Crystal record: TaW2Mo2 (I4/mmm)

The starting structure is that of Mo (Im-3m), with 1/5 of the Mo replaced by Ta and 2/5 of the Mo replaced by W in one ordered arrangement.

Quantum ESPRESSO relaxed the cell in PBE, with GBRV 1.5 ultrasoft PBE pseudopotentials, cutoffs of 50 Ry for the orbitals and 400 Ry for the density, and Gaussian smearing of 0.1 eV. A copy was also relaxed with the machine-learned potential SevenNet-0.

Computing times, on virtual CPUs of a shared server
Method | k-points | One run
PBE (Quantum ESPRESSO) | 11×11×11 | 2.1 min on 8 CPUs
SevenNet-0 | n/a | under 1 s on 1 CPU
One run is the wall time to compute the 5-atom cell from scratch, at fixed geometry with those k-points, plus any analysis of its bands, orbitals and charges, which differs between methods.

The density of states is a broadened average over interpolated bands, and can be 20% or more from the value at the Fermi level itself.

The crystal is tetragonal, I4/mmm (No. 139), with a = 3.191 Å, c = 16.046 Å. Its sites are Mo 4e (0, 0, 0.2001); Ta 2a (0, 0, 0); W 4e (0, 0, 0.3963).

Property | Method and value
Formation energy (eV/atom) | PBE gives −0.077, SevenNet-0 gives −0.133
Volume per atom (Å³) | PBE gives 16.34, SevenNet-0 gives 16.58
Bulk modulus (GPa) | SevenNet-0 gives 243
Density of states at E_F (states/eV per atom) | PBE gives 0.38
Highest phonon at Γ (cm⁻¹) | SevenNet-0 gives 185

It has no band gap in PBE.

At 0 K, PBE in the program VASP finds no imaginary vibration at the zone centre.